Relaxed structures: BaV3O8

The amount of Cl in BaV3O8 was varied, by putting it in place of one O atom (site 6 of 6) in cells of 48 and 24 atoms. In each cell the atoms and the lattice relaxed.

BaV3O8 (P21/m), spin-polarized, relaxed in HSE06:
{"group": "P2_1/m", "cell": {"a": 7.454, "b": 5.526, "c": 8.301, "beta": 107.31}, "sites": [["Ba", "2e", 0.2166, 0.75, 0.3957], ["O", "2e", 0.1602, 0.75, 0.0629], ["O", "2e", 0.1736, 0.25, 0.5218], ["O", "2e", 0.1856, 0.25, 0.1941], ["O", "2e", 0.427, 0.25, 0.9916], ["O", "4f", 0.1295, 0.0013, 0.7743], ["O", "4f", 0.4745, 0.5029, 0.7032], ["V", "2e", 0.0667, 0.75, 0.8613], ["V", "2e", 0.2907, 0.25, 0.7202], ["V", "2e", 0.4169, 0.25, 0.1834]]}

BaV3O8 (P21/m), spin-polarized, relaxed in r2SCAN+D3(BJ)-ATM:
{"group": "P2_1/m", "cell": {"a": 7.394, "b": 5.523, "c": 8.173, "beta": 107.16}, "sites": [["Ba", "2e", 0.2145, 0.75, 0.4033], ["O", "2e", 0.1714, 0.25, 0.5142], ["O", "2e", 0.1716, 0.75, 0.0714], ["O", "2e", 0.1798, 0.25, 0.1849], ["O", "2e", 0.436, 0.25, 0.9884], ["O", "4f", 0.1354, 0.003, 0.7744], ["O", "4f", 0.476, 0.5024, 0.698], ["V", "2e", 0.0734, 0.75, 0.8654], ["V", "2e", 0.2944, 0.25, 0.7174], ["V", "2e", 0.416, 0.25, 0.1823]]}

Cl substituting for O (site 6 of 6) in BaV3O8 (P21/m), 3.12% Cl, spin-polarized, relaxed in HSE06:
48
Lattice="7.5041 5.5988 -0.0755 7.4751 -5.5586 0.1388 -5.0808 0.1383 -8.0834" pbc="T T T"
O 6.64 -1.21 -7.974
O -0.599 -1.11 -7.739
O 3.555 4.446 -7.746
O 3.268 -1.371 -7.429
V 1.524 1.417 -6.932
V 1.568 -4.026 -6.817
O 3.286 1.506 -6.645
V 5.061 1.563 -6.639
V 5.047 -4.033 -6.484
O 0.901 2.906 -6.492
O 3.291 -4.036 -6.276
O 8.396 0.123 -6.327
O 0.809 -2.709 -6.042
V 7.033 -1.233 -5.869
O 0.906 0.231 -5.94
O 5.628 -2.617 -5.722
V -0.539 -1.283 -5.744
O -1.895 0.184 -5.685
O 5.636 0.211 -5.742
O 5.532 2.948 -5.728
Ba 3.09 4.387 -5.109
Ba 3.09 -1.142 -4.879
O 7.474 -1.231 -4.314
O -0.21 -1.256 -4.148
O 2.55 1.505 -3.894
O 9.719 1.162 -3.753
Ba 6.813 1.551 -3.345
Ba 7.027 -4.099 -3.043
Cl 4.303 -2.66 -2.481
O 4.451 0.235 -2.429
O 4.359 2.845 -2.392
O 11.663 -0.009 -2.307
V 2.963 1.44 -2.324
V 10.154 1.266 -2.198
O 1.645 -0.092 -1.991
O 8.85 2.701 -1.824
O 9.069 -2.824 -1.676
O 6.702 -1.505 -1.598
O 6.593 4.286 -1.567
O 8.99 -0.015 -1.523
V 4.825 4.246 -1.541
V 8.364 4.231 -1.246
V 5.128 -0.705 -1.078
V 8.318 -1.472 -0.97
O 6.169 0.852 -0.414
O 6.541 -4.108 -0.337
O 3.149 1.303 -0.081
O 10.725 1.487 -0.049

Cl substituting for O (site 6 of 6) in BaV3O8 (P21/m), 3.12% Cl, spin-polarized, relaxed in PBEsol:
48
Lattice="7.4685 5.5676 -0.0864 7.4224 -5.5052 0.0874 -5.0183 0.1035 -7.8681" pbc="T T T"
O 6.58 -1.239 -7.771
O -0.645 -1.051 -7.557
O 3.548 4.49 -7.466
O 3.42 -1.364 -7.195
V 1.547 1.407 -6.781
V 1.596 -4.061 -6.747
O 3.31 1.503 -6.541
V 5.084 1.506 -6.471
V 5.054 -4.016 -6.329
O 0.91 2.904 -6.293
O 8.344 0.086 -6.189
O 3.288 -3.972 -6.118
O 0.801 -2.69 -6.085
O 0.904 0.176 -5.827
V 7.034 -1.233 -5.672
V -0.525 -1.308 -5.636
O 5.698 -2.634 -5.51
O -1.838 0.127 -5.457
O 5.68 0.164 -5.536
O 5.565 2.912 -5.547
Ba 3.071 4.314 -4.879
Ba 2.863 -1.328 -4.69
O 7.535 -1.245 -4.107
O -0.006 -1.362 -4.029
O 2.503 1.509 -3.927
O 9.642 1.321 -3.756
Ba 6.806 1.641 -3.28
Ba 7.012 -4.059 -3.186
Cl 4.351 -2.672 -2.395
O 11.527 -0.003 -2.365
O 4.342 0.204 -2.447
O 4.27 2.796 -2.401
V 2.893 1.412 -2.333
V 10.099 1.304 -2.172
O 1.629 -0.028 -1.98
O 9.039 -2.799 -1.724
O 8.889 2.733 -1.729
O 8.925 0.035 -1.578
O 6.536 4.153 -1.563
O 6.633 -1.493 -1.498
V 4.762 4.195 -1.516
V 8.302 4.259 -1.201
V 5.113 -0.622 -1.101
V 8.3 -1.443 -0.959
O 6.575 -4.208 -0.512
O 6.102 0.894 -0.53
O 3.152 1.313 -0.109
O 10.72 1.452 -0.116

Cl substituting for O (site 6 of 6) in BaV3O8 (P21/m), 3.12% Cl, spin-polarized, relaxed in r2SCAN:
48
Lattice="7.4857 5.6005 -0.0377 7.4573 -5.5605 0.1046 -5.0708 0.0886 -7.9658" pbc="T T T"
O 6.561 -1.275 -7.838
O -0.64 -1.132 -7.612
O 3.567 4.443 -7.538
O 3.317 -1.41 -7.285
V 1.557 -4.089 -6.786
V 1.512 1.396 -6.834
O 3.281 1.463 -6.582
V 5.056 1.489 -6.516
V 5.039 -4.098 -6.409
O 0.897 2.9 -6.373
O 3.278 -4.065 -6.228
O 8.343 0.069 -6.224
O 0.788 -2.753 -6.028
O 0.87 0.197 -5.85
V 7.011 -1.286 -5.751
V -0.565 -1.348 -5.676
O 5.651 -2.704 -5.595
O 5.618 0.128 -5.6
O 5.525 2.881 -5.578
O -1.912 0.107 -5.55
Ba 3.063 4.318 -4.902
Ba 2.949 -1.262 -4.744
O 7.492 -1.301 -4.184
O -0.13 -1.34 -4.068
O 2.522 1.527 -3.905
O 9.714 1.266 -3.732
Ba 6.836 1.549 -3.293
Ba 7.003 -4.126 -3.148
Cl 4.344 -2.664 -2.411
O 4.41 0.23 -2.446
O 4.314 2.843 -2.381
O 11.637 -0.006 -2.316
V 2.924 1.439 -2.315
V 10.155 1.289 -2.152
O 1.647 -0.077 -1.991
O 9.045 -2.839 -1.689
O 8.872 2.708 -1.725
O 6.667 -1.469 -1.54
O 8.982 -0.008 -1.549
V 4.796 4.235 -1.49
O 6.569 4.237 -1.482
V 8.349 4.246 -1.168
V 5.106 -0.643 -1.078
V 8.308 -1.47 -0.955
O 6.129 0.895 -0.461
O 6.536 -4.151 -0.443
O 3.183 1.291 -0.102
O 10.754 1.456 -0.05

Cl substituting for O (site 6 of 6) in BaV3O8 (P21/m), 3.12% Cl, spin-polarized, relaxed in r2SCAN+D3(BJ)-ATM:
48
Lattice="7.4568 5.5866 -0.0298 7.4326 -5.5521 0.0964 -5.0527 0.0796 -7.9069" pbc="T T T"
O 6.509 -1.291 -7.781
O -0.658 -1.143 -7.559
O 3.575 4.429 -7.458
O 3.31 -1.421 -7.217
V 1.547 -4.089 -6.752
V 1.502 1.385 -6.79
O 3.268 1.446 -6.554
V 5.039 1.47 -6.462
V 5.023 -4.105 -6.366
O 0.892 2.89 -6.331
O 3.266 -4.068 -6.198
O 8.303 0.056 -6.187
O 0.779 -2.756 -5.989
O 0.855 0.187 -5.807
V 6.983 -1.298 -5.704
V -0.569 -1.357 -5.626
O 5.633 -2.719 -5.541
O -1.912 0.094 -5.493
O 5.591 0.11 -5.542
O 5.498 2.859 -5.516
Ba 3.046 4.295 -4.837
Ba 2.919 -1.272 -4.687
O 7.48 -1.315 -4.142
O -0.123 -1.352 -4.02
O 2.502 1.534 -3.897
O 9.684 1.276 -3.715
Ba 6.818 1.528 -3.262
Ba 6.984 -4.121 -3.154
O 4.391 0.223 -2.456
Cl 4.346 -2.664 -2.394
O 4.302 2.837 -2.377
O 11.606 -0.009 -2.313
V 2.914 1.437 -2.308
V 10.129 1.287 -2.136
O 1.646 -0.077 -1.983
O 9.018 -2.835 -1.681
O 8.85 2.7 -1.699
O 6.644 -1.461 -1.528
O 8.956 -0.008 -1.537
V 4.776 4.223 -1.473
O 6.545 4.22 -1.435
V 5.076 -0.646 -1.079
V 8.325 4.235 -1.143
V 8.282 -1.469 -0.945
O 6.509 -4.139 -0.467
O 6.096 0.9 -0.475
O 3.186 1.284 -0.107
O 10.74 1.448 -0.046

Cl substituting for O (site 6 of 6) in BaV3O8 (P21/m), 6.25% Cl, spin-polarized, relaxed in HSE06:
24
Lattice="-0.0141 -5.5911 0.1729 -7.529 -0.0193 -0.1256 2.322 0.2505 -8.2787" pbc="T T T"
O -0.66 -0.99 -8.006
O -4.168 -1.196 -7.917
V 1.397 -4.055 -6.9
V -2.602 -3.999 -6.771
O -4.386 -3.981 -6.683
O 0.746 -2.606 -6.341
O 0.785 -5.297 -5.983
O -2.065 -2.577 -5.975
V -0.672 -1.2 -6.02
O -2.068 -5.334 -5.829
Ba -4.519 -1.174 -5.339
O -0.349 -1.179 -4.425
O -5.094 -4.403 -3.883
Ba -0.651 -3.983 -3.297
Cl -3.319 -2.391 -2.648
V -4.729 -4.347 -2.307
O -3.009 -5.189 -2.237
O -5.735 -0.322 -2.021
O -6.179 -3.137 -1.818
O -0.746 -1.425 -1.621
V -6.612 -1.557 -1.255
V -2.332 -0.604 -1.122
O -1.315 -4.676 -0.205
O -4.386 -4.288 -0.004

Cl substituting for O (site 6 of 6) in BaV3O8 (P21/m), 6.25% Cl, spin-polarized, relaxed in PBEsol:
24
Lattice="-0.0225 -5.5685 0.0285 -7.4771 -0.0326 -0.0652 2.3673 0.0505 -7.9666" pbc="T T T"
O -0.667 -1.123 -7.658
O -3.916 -1.394 -7.554
V 1.403 -4.208 -6.74
O -4.31 -4.184 -6.572
V -2.533 -4.207 -6.588
O 0.768 -2.746 -6.14
O 0.793 -5.479 -5.802
O -1.953 -2.815 -5.709
V -0.644 -1.413 -5.744
O -1.994 0.008 -5.642
Ba -4.496 -1.383 -4.991
O -0.224 -1.457 -4.127
O -5.037 -4.136 -3.942
Ba -0.539 -4.165 -3.465
O -3.108 -5.287 -2.416
Cl -3.139 -2.511 -2.43
V -4.732 -4.331 -2.336
O -5.728 -0.292 -2.089
O -6.142 -3.15 -1.798
O -0.763 -1.326 -1.465
V -6.538 -1.556 -1.201
V -2.329 -0.538 -1.083
O -1.427 -4.6 -0.386
O -4.331 -4.313 -0.161

Cl substituting for O (site 6 of 6) in BaV3O8 (P21/m), 6.25% Cl, spin-polarized, relaxed in r2SCAN:
24
Lattice="-0.0284 -5.6092 0.0667 -7.5125 -0.0404 -0.1049 2.3364 0.1078 -8.0208" pbc="T T T"
O -0.702 -1.105 -7.727
O -4.039 -1.31 -7.629
V 1.387 -4.188 -6.788
V -2.586 -4.192 -6.617
O -4.364 -4.146 -6.614
O 0.753 -2.73 -6.207
O 0.761 -5.436 -5.85
O -2.022 -2.791 -5.76
V -0.684 -1.375 -5.822
O -2.087 -5.539 -5.646
Ba -4.572 -1.345 -5.024
O -0.244 -1.399 -4.219
O -5.1 -4.211 -3.928
Ba -0.575 -4.156 -3.394
Cl -3.198 -2.517 -2.46
O -3.091 -5.317 -2.405
V -4.754 -4.358 -2.331
O -5.745 -0.329 -2.107
O -6.188 -3.175 -1.77
O -0.761 -1.361 -1.513
V -6.586 -1.565 -1.225
V -2.353 -0.56 -1.112
O -1.397 -4.642 -0.369
O -4.336 -4.364 -0.123

Cl substituting for O (site 6 of 6) in BaV3O8 (P21/m), 6.25% Cl, spin-polarized, relaxed in r2SCAN+D3(BJ)-ATM:
24
Lattice="-0.0263 -5.5979 0.0682 -7.4818 -0.0378 -0.1109 2.3191 0.1109 -7.9493" pbc="T T T"
O -0.734 -1.099 -7.667
O -4.02 -1.282 -7.541
V 1.376 -4.168 -6.75
V -2.575 -4.18 -6.553
O -4.349 -4.122 -6.575
O 0.745 -2.708 -6.181
O 0.741 -5.41 -5.811
V -0.688 -1.364 -5.765
O -2.016 -2.781 -5.692
O -2.087 -5.525 -5.575
Ba -4.585 -1.332 -4.953
O -0.215 -1.396 -4.17
O -5.101 -4.179 -3.907
Ba -0.573 -4.139 -3.352
O -3.08 -5.32 -2.421
Cl -3.18 -2.523 -2.441
V -4.734 -4.35 -2.315
O -5.72 -0.337 -2.104
O -6.157 -3.176 -1.726
O -0.762 -1.387 -1.484
V -6.557 -1.563 -1.204
V -2.352 -0.566 -1.118
O -1.38 -4.631 -0.406
O -4.291 -4.359 -0.125
